Relaxed structures: NdP

In NdP, one Nd atom in 16 was replaced by Ca, Sc or La. All runs used one cell of 32 atoms, in which the atoms and the lattice relaxed.

NdP (Fm-3m), spin-polarized, relaxed in PBEsol:
{"group": "Fm-3m", "cell": {"a": 5.775}, "sites": [["Nd", "4a", 0, 0, 0], ["P", "4b", 0, 0, 0.5]]}

NdP (Fm-3m), spin-polarized, relaxed in r2SCAN:
{"group": "Fm-3m", "cell": {"a": 5.897}, "sites": [["Nd", "4a", 0, 0, 0], ["P", "4b", 0, 0, 0.5]]}

Ca substituting for Nd in NdP (Fm-3m), 1 in 16, spin-polarized, relaxed in PBEsol:
{"group": "Im-3m", "cell": {"a": 11.527}, "sites": [["Ca", "2a", 0, 0, 0], ["Nd", "6b", 0, 0, 0.5], ["Nd", "24h", 0, 0.2494, 0.2494], ["P", "8c", 0.25, 0.25, 0.25], ["P", "12d", 0, 0.25, 0.5], ["P", "12e", 0, 0, 0.2548]]}

Ca substituting for Nd in NdP (Fm-3m), 1 in 16, spin-polarized, relaxed in r2SCAN:
{"group": "Im-3m", "cell": {"a": 11.787}, "sites": [["Ca", "2a", 0, 0, 0], ["Nd", "6b", 0, 0, 0.5], ["Nd", "24h", 0, 0.2489, 0.2489], ["P", "8c", 0.25, 0.25, 0.25], ["P", "12d", 0, 0.25, 0.5], ["P", "12e", 0, 0, 0.2532]]}

Sc substituting for Nd in NdP (Fm-3m), 1 in 16, spin-polarized, relaxed in PBEsol:
{"group": "Im-3m", "cell": {"a": 11.47}, "sites": [["Nd", "6b", 0, 0, 0.5], ["Nd", "24h", 0, 0.2488, 0.2488], ["P", "8c", 0.25, 0.25, 0.25], ["P", "12d", 0, 0.25, 0.5], ["P", "12e", 0, 0, 0.2424], ["Sc", "2a", 0, 0, 0]]}

Sc substituting for Nd in NdP (Fm-3m), 1 in 16, spin-polarized, relaxed in r2SCAN:
{"group": "Im-3m", "cell": {"a": 11.728}, "sites": [["Nd", "6b", 0, 0, 0.5], ["Nd", "24h", 0, 0.2483, 0.2483], ["P", "8c", 0.25, 0.25, 0.25], ["P", "12d", 0, 0.25, 0.5], ["P", "12e", 0, 0, 0.2405], ["Sc", "2a", 0, 0, 0]]}

La substituting for Nd in NdP (Fm-3m), 1 in 16, spin-polarized, relaxed in PBEsol:
{"group": "Im-3m", "cell": {"a": 11.561}, "sites": [["La", "2a", 0, 0, 0], ["Nd", "6b", 0, 0, 0.5], ["Nd", "24h", 0, 0.2504, 0.2504], ["P", "8c", 0.25, 0.25, 0.25], ["P", "12d", 0, 0.25, 0.5], ["P", "12e", 0, 0, 0.2538]]}

La substituting for Nd in NdP (Fm-3m), 1 in 16, spin-polarized, relaxed in r2SCAN:
{"group": "Im-3m", "cell": {"a": 11.819}, "sites": [["La", "2a", 0, 0, 0], ["Nd", "6b", 0, 0, 0.5], ["Nd", "24h", 0, 0.2504, 0.2504], ["P", "8c", 0.25, 0.25, 0.25], ["P", "12d", 0, 0.25, 0.5], ["P", "12e", 0, 0, 0.2527]]}
